Crystal record: AuLiGa2 (Fm-3m)

This crystal was derived from AuCuZn2 (Fm-3m) by replacing Cu by Sc, then replacing Zn by Ga, then replacing Sc by Li.

PBE: plane-wave DFT (VASP), gave the structure
MACE-MPA-0: machine-learned potential, relaxed for itself

Computing times, on virtual CPUs of a shared server
Method | k-points | One run
PBE (VASP) | 9×9×9 | not given
MS2 (GPAW) | 9×9×9 | 54 s on 2 CPUs
MACE-MPA-0 | n/a | under 1 s on 1 CPU
One run is the wall time to compute the 4-atom cell from scratch, at fixed geometry with those k-points, plus any analysis of its bands, orbitals and charges, which differs between methods.

A machine-learned potential finds that this structure, once disturbed, distorts and gains at least 30 meV per atom. The density of states is a broadened average over interpolated bands, and can be 20% or more from the value at the Fermi level itself. The Fermi velocity is from interpolated bands, which at times puts it 10 to 20% too low.

The crystal is cubic (Fm-3m). Its primitive cell in fractional coordinates:
a, b, c = 4.54, 4.54, 4.54 Å; α, β, γ = 60°, 60°, 60°
Li 0.5 0.5 0.5
Ga 0.75 0.75 0.75
Ga 0.25 0.25 0.25
Au 0 0 0

At 0 K, PBE finds no imaginary vibration at the zone centre, though MACE-MPA-0 finds almost no stiffness against one strain.

Property | PBE | MACE-MPA-0
Formation energy (eV/atom) | −0.318 | −0.324
Volume per atom (Å³) | 16.54 | 16.50
Density of states at E_F (states/eV per atom) | 0.29 | n/a
Highest phonon at Γ (cm⁻¹) | 265 | 276
Mean Fermi velocity (10⁵ m/s) | 10.4 | n/a

It has no band gap in PBE, and the states at the Fermi level are mainly Ga p, Ga s and Au d.